Relaxed structures: KIO3

One point defect at a time was put into KIO3: O vacancy (site 3 of 4); K vacancy (12-fold site). The perfect cell has 40 atoms. Its lattice was held, and the atoms relaxed.

KIO3 (R3), relaxed in r2SCAN:
{"group": "R3", "cell": {"a": 12.571, "c": 7.797}, "sites": [["I", "3a", 0, 0, 0.5091], ["I", "9b", 0.1569, 0.3341, 0.8374], ["K", "3a", 0, 0, 0.0008], ["K", "9b", 0.0101, 0.5208, 0.0025], ["O", "9b", 0.0357, 0.894, 0.6182], ["O", "9b", 0.0491, 0.7752, 0.9877], ["O", "9b", 0.084, 0.4156, 0.5745], ["O", "9b", 0.1843, 0.0578, 0.2706]]}

KIO3 (R3), relaxed in PBEsol:
{"group": "R3", "cell": {"a": 12.406, "c": 7.719}, "sites": [["I", "3a", 0, 0, 0.5057], ["I", "9b", 0.1581, 0.3338, 0.8355], ["K", "3a", 0, 0, 0.9996], ["K", "9b", 0.0082, 0.5179, 0.9989], ["O", "9b", 0.0423, 0.8962, 0.6183], ["O", "9b", 0.0424, 0.7717, 0.9846], ["O", "9b", 0.0845, 0.4152, 0.581], ["O", "9b", 0.1818, 0.0606, 0.2741]]}

A neutral O vacancy (site 3 of 4) in KIO3 (R3), 40-atom cell, relaxed in r2SCAN:
39
Lattice="6.2857 -3.6291 5.1981 -6.2857 -3.6291 5.1981 0 -7.2581 -5.1981" pbc="T T T"
I -0.031 -7.321 -1.266
O -1.634 -7.823 -0.583
O 1.076 -8.514 -0.465
O 0.295 -5.849 -0.243
K 3.095 -5.408 0.045
I -0.23 -3.498 1.19
I -2.982 -9.174 1.297
I 3.204 -9.012 1.392
O -1.47 -10.043 1.783
O -1.794 -4.214 1.774
O -0.414 -1.793 1.787
O 2.842 -7.359 2.048
O 4.794 -9.325 2.215
O -4.227 -10.062 2.289
O -2.862 -7.674 2.325
O 0.923 -4.162 2.408
O 2.104 -9.996 2.458
K 0.106 -7.042 2.647
K -5.849 -7.511 2.661
K 3.004 -2.018 2.655
I -0.141 -10.807 3.925
I -3.097 -5.383 3.928
I 3.348 -5.56 4.051
O -1.69 -11.517 4.551
O -0.291 -9.11 4.552
O -3.438 -3.728 4.587
O -1.507 -5.753 4.72
O -4.212 -6.371 4.976
O 2.055 -6.463 5.08
O 3.483 -3.985 5.076
K 0.042 -14.229 5.219
O 1.019 -11.48 5.164
K 2.898 -9.247 5.215
K 0.4 -3.86 5.264
I -0.021 -7.339 6.592
O -1.636 -7.85 7.244
O 1.04 -8.56 7.42
O 0.28 -5.896 7.659
K 3.069 -5.397 7.731

A neutral O vacancy (site 3 of 4) in KIO3 (R3), 40-atom cell, relaxed in PBEsol:
39
Lattice="6.2029 -3.5813 5.1457 -6.2029 -3.5813 5.1457 0 -7.1625 -5.1457" pbc="T T T"
I -0.027 -7.22 -1.275
O -1.615 -7.791 -0.565
O 1.135 -8.369 -0.448
O 0.239 -5.72 -0.245
K 3.043 -5.336 0.042
I -0.21 -3.459 1.17
I -2.956 -9.036 1.277
I 3.16 -8.905 1.355
O -1.448 -9.91 1.829
O -1.78 -4.167 1.798
O -0.373 -1.744 1.795
O 2.853 -7.237 2.055
O 4.737 -9.284 2.211
O -4.227 -9.898 2.288
O -2.837 -7.501 2.282
O 2.005 -9.864 2.413
O 0.968 -4.14 2.372
K -5.824 -7.381 2.587
K 0.109 -6.97 2.617
K 2.985 -1.977 2.61
I -0.119 -10.676 3.872
I -3.067 -5.319 3.871
I 3.291 -5.484 3.993
O -1.656 -11.414 4.547
O -0.264 -8.98 4.553
O -3.372 -3.662 4.586
O -1.491 -5.749 4.699
O -4.232 -6.306 4.895
O 1.971 -6.39 5.014
O 3.408 -3.899 5.03
K 0.036 -14.056 5.141
O 1.08 -11.366 5.087
K 2.892 -9.122 5.144
K 0.353 -3.785 5.186
I -0.011 -7.236 6.501
O -1.608 -7.795 7.21
O 1.104 -8.414 7.355
O 0.253 -5.753 7.551
K 3.025 -5.325 7.647

A neutral K vacancy (12-fold site) in KIO3 (R3), 40-atom cell, relaxed in r2SCAN:
{"group": "R3", "cell": {"a": 12.571, "c": 15.594}, "sites": [["I", "3a", 0, 0, 0.2493], ["I", "3a", 0, 0, 0.7497], ["I", "9b", 0.0097, 0.5119, 0.2539], ["I", "9b", 0.1562, 0.8206, 0.0893], ["K", "3a", 0, 0, 0.4879], ["K", "9b", 0.0038, 0.4856, 0.5086], ["K", "9b", 0.1594, 0.3368, 0.3287], ["O", "9b", 0.0028, 0.7763, 0.4546], ["O", "9b", 0.0529, 0.8472, 0.1543], ["O", "9b", 0.0657, 0.6772, 0.6298], ["O", "9b", 0.0679, 0.9, 0.6295], ["O", "9b", 0.0964, 0.3912, 0.1538], ["O", "9b", 0.0984, 0.3848, 0.6581], ["O", "9b", 0.1428, 0.0389, 0.3039], ["O", "9b", 0.1494, 0.0614, 0.8006]]}

A neutral K vacancy (12-fold site) in KIO3 (R3), 40-atom cell, relaxed in PBEsol:
{"group": "R3", "cell": {"a": 12.406, "c": 15.437}, "sites": [["I", "3a", 0, 0, 0.2495], ["I", "3a", 0, 0, 0.7496], ["I", "9b", 0.0066, 0.5086, 0.2523], ["I", "9b", 0.1578, 0.823, 0.0875], ["K", "3a", 0, 0, 0.4897], ["K", "9b", 0.0035, 0.4884, 0.5065], ["K", "9b", 0.1597, 0.3361, 0.3284], ["O", "9b", 0.0028, 0.7733, 0.4583], ["O", "9b", 0.0572, 0.8573, 0.1538], ["O", "9b", 0.0681, 0.6756, 0.6323], ["O", "9b", 0.0737, 0.9045, 0.6323], ["O", "9b", 0.0925, 0.3939, 0.1515], ["O", "9b", 0.096, 0.3928, 0.6539], ["O", "9b", 0.1467, 0.0448, 0.3059], ["O", "9b", 0.153, 0.0668, 0.8019]]}
